Crystal record: HfTi2Sn (Pmmm)

HfTi2Sn was built from HfTi2In (Pmmm) by replacing In by Sn.

Structure relaxed by PBEsol in a DFT program. Relaxed separately: the hybrid HSE06.

Computing times, on virtual CPUs of a shared AMD EPYC server
Method | k-points | One run
PBEsol | 11×9×6 | 34 s on 1 CPU
r2SCAN | 11×9×6 | 52 s on 1 CPU
HSE06 | 9×7×5 | 49 s on 2 CPUs
PBEsol+DMFT (w2dynamics) | 14×12×6 | not given
One run is the wall time to compute the 4-atom cell from scratch, at fixed geometry with those k-points, plus any analysis of its bands, orbitals and charges, which differs between methods. DMFT's k-points and times are for primitive cells, which can have fewer atoms, and one run covers its bands and all the iterations of its loop.

The plasma energy is the unscreened one, from the bands' slopes on the Fermi surface, which was sampled on a fine grid of its own, and not on the k-mesh. It is not the plasmon's energy, which is shifted by transitions between bands. Among metals that have been measured, Drude fits to optical data mostly come within 10% of such values for simple and noble metals. They are up to about 40% lower for transition metals and their compounds, and lower still for strongly correlated ones. The mean over directions is a root mean square. Spin-orbit coupling can matter with Hf: in tests on metals with 5d elements, it lowered the plasma energy by 5% typically and 17% at most. The resistivity is only the part that phonons cause in a perfect, ordered crystal, by the Boltzmann equation with harmonic phonons and no thermal expansion. In tests, half of 74 compounds measured 1.1 to 2 times r2SCAN's value, or 1.2 to 2.1 times PBEsol's, in part from their defects. A quarter measured more, carbides often several times as much, and a few about a third less than was computed. Spin-orbit coupling is left out, and can matter with Hf: in tests with Ta, W, Re, Ir and Pt, leaving it out put the resistivity 4 to 36% low. With a mean free path under about 3 nm a real metal's resistivity begins to saturate. That is left out, and may be why PBEsol puts titanium's and vanadium's about 25% high. Vanadium's is 60% high in r2SCAN, which makes its coupling too strong. The mean over directions is the inverse of the mean conductivity, and is near a polycrystal's value. HSE06 tends to make a metal's bands too wide and its moments too large, so a GGA is often nearer to measurement.

data_HfTi2Sn
_symmetry_space_group_name_H-M 'Pmmm'
_symmetry_Int_Tables_number 47
_cell_length_a 3.193
_cell_length_b 3.733
_cell_length_c 6.277
_cell_angle_alpha 90
_cell_angle_beta 90
_cell_angle_gamma 90
loop_
_atom_site_label
_atom_site_fract_x
_atom_site_fract_y
_atom_site_fract_z
Ti1 0.5 0.5 0.2534
Sn1 0 0 0.5
Hf1 0 0 0

At 0 K, PBEsol finds no imaginary vibration in a supercell of 128 atoms.

Property | PBEsol | HSE06
Formation energy (eV/atom) | −0.266 | −0.219
Volume per atom (Å³) | 18.70 | 19.25
Resistivity from phonons at 300 K (mean over directions), in μΩ cm | 46.5 | n/a
Drude plasma energy (mean over directions), in eV | 3.88 | n/a

It has no band gap in PBEsol, and the states at the Fermi level are mainly Ti d and Hf d. It has none in HSE06 either. Dynamical mean-field theory (PBEsol+DMFT in w2dynamics; U = 3.7 eV and J = 0.57 eV on Ti d) describes the paramagnet at 600 K. Such results depend on U and J. The paramagnet is a Fermi liquid. It has a mass enhancement of 1.1 and no large unscreened d moment.